MgAg3Zn3 (P63/m)

The starting structure is a calculated one from the Alexandria database (agm003541768).

Structure relaxed by r2SCAN in our DFT code. Also run on that structure: the hybrid HSE12 (our DFT code). Relaxed separately: PBEsol (our DFT code) and the machine-learned potential PET-MAD-S 1.6.

Computing times, on virtual CPUs of a shared Intel Xeon server
Method | k-points | One run
r2SCAN (our DFT code) | 5×5×8 | 2 min on 1 CPU
r2SCAN (VASP) | 5×5×8 | not given
PBEsol (our DFT code) | 5×5×8 | 88 s on 1 CPU
r2SCAN+D4 (our DFT code) | 5×5×8 | 73 s on 1 CPU
HSE06 (our DFT code) | 5×5×8 | 91 s on 12 CPUs
HSE12 (our DFT code) | 5×5×8 | 97 s on 12 CPUs
PET-MAD-S 1.6 | n/a | under 1 s on 1 CPU
One run is the wall time to compute the 14-atom cell from scratch, at fixed geometry with those k-points, plus any analysis of its bands, orbitals and charges, which differs between methods.

HSE12 tends to make a metal's bands too wide and its moments too large, so a GGA is often nearer to measurement. HSE12 is a refit of the screened hybrid HSE06, with more exact exchange. The density of states is a broadened average over interpolated bands, and can be 20% or more from the value at the Fermi level itself.

The crystal is hexagonal (P63/m). Its primitive cell in extended XYZ format, in Å:
14
Lattice="7.5946 0 0 -3.7973 6.5771 0 0 0 4.4774" pbc="T T T"
Mg 0 4.385 1.119
Mg 3.797 2.192 3.358
Zn -2.813 5.331 1.119
Zn 6.61 1.246 3.358
Zn 1.572 0.229 3.358
Zn 2.226 6.348 1.119
Zn 0.587 1.476 1.119
Zn 3.21 5.102 3.358
Ag 3.126 0.586 1.119
Ag 0.672 5.991 3.358
Ag 1.055 3 3.358
Ag 2.742 3.577 1.119
Ag 5.524 2.414 1.119
Ag -1.727 4.163 3.358

At 0 K, PBEsol finds no imaginary vibration at the zone centre.

Property | Method and value
Formation energy (eV/atom) | r2SCAN gives −0.079, PBEsol gives −0.114, PET-MAD-S 1.6 gives −0.102
Volume per atom (Å³) | r2SCAN gives 15.98, PBEsol gives 15.63, PET-MAD-S 1.6 gives 15.96
Bulk modulus (GPa) | PBEsol gives 96, PET-MAD-S 1.6 gives 84
Density of states within 0.4 eV of E_F (states/eV per atom) | r2SCAN gives 0.25, PBEsol gives 0.26, HSE12 gives 0.21
Highest phonon at Γ (cm⁻¹) | PBEsol gives 257, PET-MAD-S 1.6 gives 239

It has no band gap in r2SCAN. It has none in HSE06 or HSE12 either.